Relaxed structures: NaAuGe

One point defect at a time was put into NaAuGe: Na vacancy (site 2 of 2); Ge vacancy; Au vacancy. The perfect cell has 24 atoms. Its lattice was held, and the atoms relaxed.

NaAuGe (Imm2), relaxed in r2SCAN:
{"group": "Imm2", "cell": {"a": 4.427, "b": 7.234, "c": 7.548}, "sites": [["Au", "4d", 0, 0.2945, 0.5913], ["Ge", "4d", 0, 0.176, 0.2681], ["Na", "2a", 0, 0, 0.8741], ["Na", "2b", 0, 0.5, 0.997]]}

NaAuGe (Imm2), relaxed in PBEsol:
{"group": "Imm2", "cell": {"a": 4.407, "b": 7.245, "c": 7.492}, "sites": [["Au", "4d", 0, 0.2002, 0.5913], ["Ge", "4d", 0, 0.3234, 0.2689], ["Na", "2a", 0, 0, 0.9988], ["Na", "2b", 0, 0.5, 0.8709]]}

A neutral Na vacancy (site 2 of 2) in NaAuGe (Imm2), 24-atom cell, relaxed in r2SCAN:
{"group": "Fmm2", "cell": {"a": 8.853, "b": 14.467, "c": 15.096}, "sites": [["Au", "8c", 0, 0.1471, 0.2036], ["Au", "8c", 0, 0.1477, 0.7049], ["Au", "16e", 0.249, 0.1014, 0.9552], ["Ge", "8c", 0, 0.0872, 0.8671], ["Ge", "8c", 0, 0.0881, 0.366], ["Ge", "16e", 0.2487, 0.1619, 0.1157], ["Na", "4a", 0, 0, 0.5641], ["Na", "8b", 0.25, 0.25, 0.314], ["Na", "8c", 0, 0.2486, 0.0017], ["Na", "8d", 0.2463, 0, 0.2466]]}

A neutral Na vacancy (site 2 of 2) in NaAuGe (Imm2), 24-atom cell, relaxed in PBEsol:
{"group": "Fmm2", "cell": {"a": 8.815, "b": 14.49, "c": 14.983}, "sites": [["Au", "8c", 0, 0.1498, 0.204], ["Au", "8c", 0, 0.1501, 0.7048], ["Au", "16e", 0.2488, 0.0989, 0.9553], ["Ge", "8c", 0, 0.0876, 0.8666], ["Ge", "8c", 0, 0.0886, 0.3659], ["Ge", "16e", 0.2485, 0.1614, 0.1154], ["Na", "4a", 0, 0, 0.5656], ["Na", "8b", 0.25, 0.25, 0.3155], ["Na", "8c", 0, 0.2488, 0.0011], ["Na", "8d", 0.2455, 0, 0.2457]]}

A neutral Ge vacancy in NaAuGe (Imm2), 24-atom cell, relaxed in r2SCAN:
23
Lattice="-4.4265 -7.2337 0 -4.4265 7.2337 0 -4.4265 0 -7.5478" pbc="T T T"
Na -8.853 -7.179 -7.523
Au -10.851 2.174 -7.022
Au -6.855 2.174 -7.022
Au -11.032 -2.14 -6.819
Au -6.675 -2.14 -6.819
Ge -8.853 -2.331 -5.543
Ge -8.853 2.469 -5.478
Ge -8.853 4.997 -5.504
Na -11.084 0.041 -4.722
Na -6.622 0.041 -4.722
Na -6.786 -3.692 -3.865
Na -6.494 3.542 -3.865
Au -8.853 1.522 -3.161
Au -8.853 -1.468 -3.144
Au -4.427 -1.533 -3.047
Au -4.427 1.381 -2.705
Ge -6.756 1.201 -1.781
Ge -2.097 1.201 -1.781
Ge -6.659 -1.337 -1.745
Ge -2.194 -1.337 -1.745
Na -4.427 3.772 -0.978
Na -4.427 -3.659 -0.887
Na -4.427 -0.039 -0.01

A neutral Ge vacancy in NaAuGe (Imm2), 24-atom cell, relaxed in PBEsol:
23
Lattice="-4.4073 -7.2448 0 -4.4073 7.2448 0 -4.4073 0 -7.4917" pbc="T T T"
Na -8.815 -0.019 -7.478
Na -8.815 -7.171 -7.43
Au -10.838 2.222 -6.949
Au -6.791 2.222 -6.949
Au -10.995 -2.168 -6.772
Au -6.634 -2.168 -6.772
Ge -8.815 -2.323 -5.503
Ge -8.815 4.98 -5.459
Ge -8.815 2.441 -5.439
Na -11.059 0.053 -4.71
Na -6.57 0.053 -4.71
Na -6.765 -3.713 -3.833
Na -6.457 3.532 -3.833
Au -8.815 -1.429 -3.123
Au -8.815 1.468 -3.137
Au -4.407 -1.508 -3.029
Au -4.407 1.333 -2.711
Ge -6.629 -1.337 -1.729
Ge -2.186 -1.337 -1.729
Ge -6.718 1.217 -1.75
Ge -2.096 1.217 -1.75
Na -4.407 3.753 -1.002
Na -4.407 -3.66 -0.912

A neutral Au vacancy in NaAuGe (Imm2), 24-atom cell, relaxed in r2SCAN:
23
Lattice="-4.4265 -7.2337 0 -4.4265 7.2337 0 -4.4265 0 -7.5478" pbc="T T T"
Na -8.853 7.18 -7.53
Au -11.083 -2.12 -6.854
Au -6.623 -2.12 -6.854
Au -11.051 2.127 -6.866
Au -6.655 2.127 -6.866
Ge -8.853 -4.853 -5.647
Ge -8.853 -2.323 -5.558
Ge -8.853 2.356 -5.519
Ge -8.853 4.891 -5.49
Na -11.143 0.025 -4.685
Na -6.563 0.025 -4.685
Na -6.668 -3.628 -3.808
Na -6.611 3.606 -3.808
Au -8.853 -1.513 -3.085
Au -4.427 -1.494 -3.052
Au -8.853 1.471 -3.099
Ge -6.639 -1.251 -1.743
Ge -2.214 -1.251 -1.743
Ge -6.716 1.276 -1.721
Ge -2.137 1.276 -1.721
Na -4.427 -3.594 -0.969
Na -4.427 3.568 -0.982
Na -4.427 0.006 -0.035

A neutral Au vacancy in NaAuGe (Imm2), 24-atom cell, relaxed in PBEsol:
23
Lattice="-4.4073 -7.2448 0 -4.4073 7.2448 0 -4.4073 0 -7.4917" pbc="T T T"
Na -8.815 7.194 -7.467
Au -11.035 -2.168 -6.802
Au -6.594 -2.168 -6.802
Au -11.001 2.168 -6.82
Au -6.628 2.168 -6.82
Ge -8.815 -4.859 -5.596
Ge -8.815 -2.315 -5.505
Ge -8.815 2.358 -5.473
Ge -8.815 4.906 -5.442
Na -11.098 0.028 -4.671
Na -6.531 0.028 -4.671
Na -6.637 -3.633 -3.767
Na -6.585 3.612 -3.767
Au -8.815 -1.472 -3.061
Au -8.815 1.434 -3.078
Au -4.407 -1.468 -3.024
Ge -6.61 -1.266 -1.723
Ge -2.204 -1.266 -1.723
Ge -6.674 1.273 -1.709
Ge -2.14 1.273 -1.709
Na -4.407 -3.609 -0.983
Na -4.407 3.572 -1.003
Na -4.407 0.003 -0.017
